Relaxed structures: LuCu2In

Films of LuCu2In with (110) faces were cut to different thicknesses. Each has the bulk's composition, and bare surfaces. The in-plane lattice was held at the bulk's, and all atoms relaxed.

The (110) surface of LuCu2In (Fm-3m), 4.6 Å film, relaxed in PBE (VASP):
8
Lattice="4.6472 0 0 0 6.5721 0 0 0 15.3236" pbc="T T F"
Lu 2.324 0 6.355
Cu 0 1.81 6.587
In 2.324 3.286 6.552
Cu 0 4.762 6.587
Cu 2.324 1.476 8.736
Cu 2.324 5.096 8.736
In 0 0 8.771
Lu 0 3.286 8.969

The (110) surface of LuCu2In (Fm-3m), 7.0 Å film, relaxed in PBE (VASP):
12
Lattice="4.6472 0 0 0 6.5721 0 0 0 17.6472" pbc="T T F"
Lu 2.324 0 6.456
Cu 0 1.745 6.483
In 2.324 3.286 6.498
Cu 0 4.827 6.483
In 0 0 8.824
Cu 2.324 1.543 8.824
Lu 0 3.286 8.824
Cu 2.324 5.029 8.824
In 2.324 3.286 11.149
Lu 2.324 0 11.191
Cu 0 1.745 11.165
Cu 0 4.827 11.165

The (110) surface of LuCu2In (Fm-3m), 9.3 Å film, relaxed in PBE (VASP):
16
Lattice="4.6472 0 0 0 6.5721 0 0 0 19.9708" pbc="T T F"
In 2.324 3.286 6.348
Lu 2.324 0 6.351
Cu 0 1.795 6.604
Cu 0 4.777 6.604
Cu 2.324 1.64 8.641
Cu 2.324 4.932 8.641
In 0 0 8.791
Lu 0 3.286 8.986
Lu 2.324 0 10.985
In 2.324 3.286 11.18
Cu 0 1.646 11.33
Cu 0 4.926 11.33
Cu 2.324 1.491 13.367
Cu 2.324 5.081 13.367
In 0 0 13.622
Lu 0 3.286 13.62
